Orthorhombic BiCu2Sn from first principles

BiCu2Sn was built from AgCu2Sn (Pmmn; itself made from Cu3Sn by substitution) by replacing Ag by Bi.

Method
The geometry is from PBEsol (VASP, 500 eV cutoff) under symmetry constraints. Values from the machine-learned potential PET-OMat-S follow a separate relaxation.

Computing times, on virtual CPUs of a shared server
Method | k-points | Work | Runs | Total CPU time
PBEsol (VASP) | 9×7×9 | 6 cells of 8 atoms, relaxed | 46 | 5.9 h
PET-OMat-S | n/a | 6 cells of 8 atoms, relaxed, some with phonons and elastic constants | 147 | 0.8 min
This crystal was computed as one of a series. A total includes any relaxation, mostly from another method's geometry, and further runs for band edges, spin states, other properties or references, whose cells and meshes can differ.

The cell's proportions changed by 36% as it relaxed. A machine-learned potential finds that this structure, once disturbed, distorts and gains at least 70 meV per atom. The density of states is a broadened average over interpolated bands, and can be 20% or more from the value at the Fermi level itself.

Structure
The crystal is orthorhombic (Pmmn). Its primitive cell in POSCAR format:
BiCu2Sn
1.0
4.0962 0 0
0 6.6429 0
0 0 6.0272
Cu Bi Sn
4 2 2
Direct
0 0.7232 0.116
0.5 0.7768 0.884
0 0.2768 0.116
0.5 0.2232 0.884
0.5 0 0.2825
0 0.5 0.7175
0.5 0.5 0.2585
0 0 0.7415

Properties
Formation energy (eV/atom): PBEsol gives 0.163, PET-OMat-S gives 0.164
Volume per atom (Å³): PBEsol gives 20.50, PET-OMat-S gives 21.53
Density of states at E_F (states/eV per atom): PBEsol gives 0.39

It has no band gap in PBEsol.

Stability
At 0 K, PET-OMat-S finds almost no stiffness against one strain. In PBEsol it is unstable against its elements.